Relaxed structures: Zn4S3Te

In Zn4S3Te, every Zn atom was replaced by Mg, Hg or Pb. Each began in the structure of Zn4S3Te, and the atoms and the lattice relaxed within its symmetry.

Zn4S3Te (Cm), relaxed in revPBE (VASP):
{"group": "Cm", "cell": {"a": 14.892, "b": 4.022, "c": 6.949, "beta": 117.76}, "sites": [["S", "2a", 0.056, 0, 0.7246], ["S", "2a", 0.0674, 0.5, 0.2347], ["S", "2a", 0.3123, 0, 0.6474], ["Te", "2a", 0.3134, 0.5, 0.1437], ["Zn", "2a", 0.0128, 0, 0.3428], ["Zn", "2a", 0.2363, 0, 0.8817], ["Zn", "2a", 0.2489, 0.5, 0.4351], ["Zn", "2a", 0.4989, 0, 0.836]]}

Zn4S3Te (Cm), relaxed in PBE (CP2K):
{"group": "Cm", "cell": {"a": 14.795, "b": 3.996, "c": 6.895, "beta": 117.74}, "sites": [["S", "2a", 0.0555, 0, 0.7245], ["S", "2a", 0.0677, 0.5, 0.2351], ["S", "2a", 0.3125, 0, 0.6475], ["Te", "2a", 0.3135, 0.5, 0.1433], ["Zn", "2a", 0.0133, 0, 0.3431], ["Zn", "2a", 0.2356, 0, 0.8802], ["Zn", "2a", 0.2491, 0.5, 0.4358], ["Zn", "2a", 0.4987, 0, 0.8364]]}

Mg4S3Te (Cm), relaxed in revPBE (VASP):
{"group": "Cm", "cell": {"a": 15.389, "b": 4.222, "c": 7.29, "beta": 117.93}, "sites": [["Mg", "2a", 0.0165, 0, 0.3464], ["Mg", "2a", 0.2351, 0, 0.8786], ["Mg", "2a", 0.2502, 0.5, 0.4387], ["Mg", "2a", 0.5, 0, 0.8386], ["S", "2a", 0.053, 0, 0.7217], ["S", "2a", 0.0671, 0.5, 0.2343], ["S", "2a", 0.3111, 0, 0.6456], ["Te", "2a", 0.313, 0.5, 0.1422]]}

Hg4S3Te (Cm), relaxed in revPBE (VASP):
{"group": "Cm", "cell": {"a": 16.309, "b": 4.405, "c": 7.622, "beta": 117.67}, "sites": [["Hg", "2a", 0.0113, 0, 0.3308], ["Hg", "2a", 0.2314, 0, 0.8871], ["Hg", "2a", 0.2565, 0.5, 0.4405], ["Hg", "2a", 0.4987, 0, 0.839], ["S", "2a", 0.0524, 0, 0.718], ["S", "2a", 0.0697, 0.5, 0.2336], ["S", "2a", 0.3123, 0, 0.654], ["Te", "2a", 0.3137, 0.5, 0.1429]]}

Hg4S3Te (Cm), relaxed in PBE (CP2K):
{"group": "Cm", "cell": {"a": 16.176, "b": 4.371, "c": 7.548, "beta": 117.63}, "sites": [["Hg", "2a", 0.0019, 0.5, 0.1606], ["Hg", "2a", 0.2436, 0, 0.5595], ["Hg", "2a", 0.2698, 0.5, 0.1153], ["Hg", "2a", 0.4871, 0.5, 0.6667], ["S", "2a", 0.1876, 0.5, 0.346], ["S", "2a", 0.4295, 0, 0.7656], ["S", "2a", 0.4489, 0.5, 0.2824], ["Te", "2a", 0.1856, 0, 0.8579]]}

Pb4S3Te (Cm), unstable to distortion according to a learned potential, relaxed in revPBE (VASP):
{"group": "Cm", "cell": {"a": 16.391, "b": 4.524, "c": 10.36, "beta": 128.74}, "sites": [["Pb", "2a", 0.0151, 0.5, 0.8529], ["Pb", "2a", 0.0383, 0, 0.3687], ["Pb", "2a", 0.2544, 0, 0.901], ["Pb", "2a", 0.272, 0.5, 0.4411], ["S", "2a", 0.0364, 0, 0.7098], ["S", "2a", 0.05, 0.5, 0.2186], ["S", "2a", 0.2905, 0, 0.6218], ["Te", "2a", 0.2894, 0.5, 0.1323]]}

Pb4S3Te (Cm), unstable to distortion according to a learned potential, relaxed in PBE (CP2K):
{"group": "Cm", "cell": {"a": 16.038, "b": 4.589, "c": 10.044, "beta": 128.38}, "sites": [["Pb", "2a", 0.0184, 0.5, 0.8559], ["Pb", "2a", 0.038, 0, 0.373], ["Pb", "2a", 0.2637, 0, 0.9073], ["Pb", "2a", 0.272, 0.5, 0.4429], ["S", "2a", 0.0368, 0, 0.7037], ["S", "2a", 0.043, 0.5, 0.2086], ["S", "2a", 0.2873, 0, 0.6215], ["Te", "2a", 0.2867, 0.5, 0.1329]]}
